TiNiBi (F-43m)

This crystal was modelled from ZrNiBi (F-43m) by replacing Zr by Ti.

Structure relaxed by r2SCAN in our DFT code. Relaxed separately: the hybrid HSE06 (our DFT code), PBEsol (our DFT code) and the machine-learned potential PET-OMat-S.

Computing times, on virtual CPUs of a shared AMD EPYC server
Method | k-points | One run
r2SCAN (our DFT code) | 11×11×11 | 24 s on 1 CPU
r2SCAN (VASP) | 11×11×11 | not given
PBEsol (our DFT code) | 11×11×11 | 16 s on 1 CPU
r2SCAN+SOC (VASP) | 11×11×11 | not given
TASK (VASP) | 11×11×11 | not given
SCAN (GPAW) | 11×11×11 | not given
HISS (our DFT code) | 9×9×9 | 24 s on 4 CPUs
HSE06 (our DFT code) | 9×9×9 | 24 s on 4 CPUs
RPA@PBEsol (VASP) | n/a | not given
PET-OMat-S | n/a | under 1 s on 1 CPU
One run is the wall time to compute the 3-atom cell from scratch, at fixed geometry with those k-points, plus any analysis of its bands, orbitals and charges, which differs between methods. The RPA's time for a cell covers about twenty starts of its program, on the primitive cell and several k-meshes, which count as one run.

The properties listed below are for a state with no moment on Ni. HSE06 tends to make a metal's bands too wide and its moments too large, so a GGA is often nearer to measurement. The density of states is a broadened average over interpolated bands, and can be 20% or more from the value at the Fermi level itself.

data_TiNiBi
_symmetry_space_group_name_H-M 'F-43m'
_symmetry_Int_Tables_number 216
_cell_length_a 6.05
_cell_length_b 6.05
_cell_length_c 6.05
_cell_angle_alpha 90
_cell_angle_beta 90
_cell_angle_gamma 90
loop_
_atom_site_label
_atom_site_fract_x
_atom_site_fract_y
_atom_site_fract_z
Ni1 0.25 0.25 0.25
Ti1 0 0 0
Bi1 0 0 0.5

At 0 K, r2SCAN finds no imaginary vibration at the zone centre. The RPA's numerical error is about 5 meV per atom in a crystal with a clear gap and 15 in one without (40 in a magnetic metal), or at times three times that, so it doesn't resolve smaller differences. Its formation energies count from magnetic elements whose own energies can be 0.1 to 0.2 eV per atom off. In RPA@PBEsol (VASP), at the r2SCAN geometry and so with some strain energy, this crystal's formation energy from the elements is −0.265 eV/atom.

Property | Method and value
Formation energy (eV/atom) | r2SCAN gives −0.215, HSE06 gives −0.257, PBEsol gives −0.221, PET-OMat-S gives −0.174
Volume per atom (Å³) | r2SCAN gives 18.45, HSE06 gives 18.17, PBEsol gives 18.10, PET-OMat-S gives 18.95
Bulk modulus (GPa) | HSE06 gives 124, PBEsol gives 122, PET-OMat-S gives 92
Density of states at E_F (states/eV per atom) | r2SCAN gives 1.13, HSE06 gives 0.68, PBEsol gives 1.37
Shear modulus (GPa) | HSE06 gives 54, PBEsol gives 48, PET-OMat-S gives 35
Debye temperature from elasticity (K) | HSE06 gives 299, PBEsol gives 284, PET-OMat-S gives 244
Highest phonon at Γ (cm⁻¹) | r2SCAN gives 207, HSE06 gives 220, PBEsol gives 206, PET-OMat-S gives 201

It has no band gap in r2SCAN, and the states at the Fermi level are mainly Ti d. It has none in HISS or HSE06 either.